Relaxed structures: TaWS4

In TaWS4, one Ta atom in 4 was replaced by V, Nb or Sb. All runs used one cell of 24 atoms, in which the atoms and the lattice relaxed.

TaWS4 (P-6m2), relaxed in r2SCAN+rVV10 (VASP):
{"group": "P-6m2", "cell": {"a": 3.251, "c": 12.368}, "sites": [["S", "2g", 0, 0, 0.3758], ["S", "2h", "1/3", "2/3", 0.1276], ["Ta", "1a", 0, 0, 0], ["W", "1d", "1/3", "2/3", 0.5]]}

V substituting for Ta in TaWS4 (P-6m2), 1 in 4, spin-polarized, relaxed in PBE+D3(BJ) (VASP):
{"group": "P-6m2", "cell": {"a": 6.419, "c": 11.99}, "sites": [["S", "2g", 0, 0, 0.3706], ["S", "2i", "2/3", "1/3", 0.1316], ["S", "6n", 0, 0.5, 0.3705], ["S", "6n", 0.1618, 0.3236, 0.1302], ["Ta", "3j", 0.0039, 0.502, 0], ["V", "1a", 0, 0, 0], ["W", "1f", "2/3", "1/3", 0.5], ["W", "3k", 0.1667, 0.3333, 0.5]]}

Nb substituting for Ta in TaWS4 (P-6m2), 1 in 4, relaxed in PBE+D3(BJ) (VASP):
{"group": "P-6m2", "cell": {"a": 6.454, "c": 12.02}, "sites": [["Nb", "1a", 0, 0, 0], ["S", "2g", 0, 0, 0.3714], ["S", "2i", "2/3", "1/3", 0.1314], ["S", "6n", 0.1667, 0.3334, 0.1326], ["S", "6n", 0.5, 0, 0.3713], ["Ta", "3j", 0.0026, 0.5013, 0], ["W", "1f", "2/3", "1/3", 0.5], ["W", "3k", 0.1667, 0.3334, 0.5]]}

Sb substituting for Ta in TaWS4 (P-6m2), 1 in 4, relaxed in PBE+D3(BJ) (VASP):
{"group": "P-6m2", "cell": {"a": 6.534, "c": 12.054}, "sites": [["S", "2g", 0, 0, 0.3727], ["S", "2i", "2/3", "1/3", 0.1279], ["S", "6n", 0.1773, 0.3546, 0.1368], ["S", "6n", 0.5002, 0.0004, 0.3728], ["Sb", "1a", 0, 0, 0], ["Ta", "3j", 0.0098, 0.5049, 0], ["W", "1f", "2/3", "1/3", 0.5], ["W", "3k", 0.1667, 0.3333, 0.5]]}

Sb substituting for Ta in TaWS4 (P-6m2), 1 in 4, relaxed in r2SCAN+rVV10 (VASP):
{"group": "P-6m2", "cell": {"a": 6.578, "c": 12.393}, "sites": [["S", "2g", 0, 0, 0.377], ["S", "2i", "2/3", "1/3", 0.1231], ["S", "6n", 0.1765, 0.353, 0.1322], ["S", "6n", 0.5002, 0.0003, 0.377], ["Sb", "1a", 0, 0, 0], ["Ta", "3j", 0.0132, 0.5066, 0], ["W", "1f", "2/3", "1/3", 0.5], ["W", "3k", 0.1667, 0.3334, 0.5]]}
